MnFe3PtCo (Pmm2)

This crystal was derived from MnFe3PtPd (Pmm2; itself made from FePt by substitution) by replacing Pd by Co.

We optimised the atoms and lattice with plane-wave PBEsol in VASP, keeping the symmetry. We then ran the hybrid HSE06 (our DFT code) on the result. For comparison we relaxed it with the machine-learned potential PET-OMat-S and r2SCAN (our DFT code).

Computing times, on virtual CPUs of a shared AMD EPYC server
Method | k-points | One run
PBEsol (VASP) | 15×11×5 | not given
TM (VASP) | 15×11×5 | not given
r2SCAN (our DFT code) | 15×11×5 | 2.7 min on 1 CPU
HSE06 (our DFT code) | 12×9×4 | 4 min on 8 CPUs
RPA@PBEsol (VASP) | n/a | not given
PET-OMat-S | n/a | under 1 s on 1 CPU
PBEsol+DMFT (w2dynamics) | 16×12×6 | not given
One run is the wall time to compute the 6-atom cell from scratch, at fixed geometry with those k-points, plus any analysis of its bands, orbitals and charges, which differs between methods. The RPA's time for a cell covers about twenty starts of its program, on the primitive cell and several k-meshes, which count as one run. DMFT's k-points and times are for primitive cells, which can have fewer atoms, and one run covers its bands and all the iterations of its loop.

The formation energy's elemental references include antiferromagnetic fcc Mn. HSE06 tends to make a metal's bands too wide and its moments too large, so a GGA is often nearer to measurement. The density of states is a broadened average over interpolated bands, and can be 20% or more from the value at the Fermi level itself. The spins were started parallel, and another order may lie lower.

{"space_group": "Pmm2 (No. 25)", "abc_angstrom": [2.567, 3.53, 7.666], "angles": [90, 90, 90], "sites": [["Mn", "1d", 0.5, 0.5, 0.1592], ["Fe", "1a", 0, 0, 0.9975], ["Fe", "1a", 0, 0, 0.315], ["Fe", "1a", 0, 0, 0.6868], ["Co", "1d", 0.5, 0.5, 0.8425], ["Pt", "1d", 0.5, 0.5, 0.4991]]}

Property | Method and value
Formation energy (eV/atom) | PET-OMat-S gives −0.021
Spin moment per atom (μB) | HSE06 gives 2.50, r2SCAN gives 2.41
Volume per atom (Å³) | PET-OMat-S gives 11.68
Bulk modulus (GPa) | PET-OMat-S gives 25
Density of states at E_F (states/eV per atom) | HSE06 gives 0.34, r2SCAN gives 0.66

Dynamical mean-field theory (PBEsol+DMFT in w2dynamics; U = 7.3 eV and J = 0.88 eV on Co d; U = 6.6 eV and J = 0.82 eV on Fe d; U = 6 eV and J = 0.76 eV on Mn d) describes the paramagnet at 600 K. Such results depend on U and J. The paramagnet is a metal whose quasiparticles are damped, so its mass enhancement is rough. It has a mass enhancement of 2.9 and unscreened d moments of up to 1.7 μB.

At 0 K, PBEsol in our DFT code finds no imaginary vibration at the zone centre. The RPA's numerical error is about 5 meV per atom in a crystal with a clear gap and 15 in one without (40 in a magnetic metal), or at times three times that, so it doesn't resolve smaller differences. Its formation energies count from magnetic elements whose own energies can be 0.1 to 0.2 eV per atom off. In RPA@PBEsol (VASP), at the PBEsol geometry and so with some strain energy, this crystal's formation energy from the elements is −0.032 eV/atom.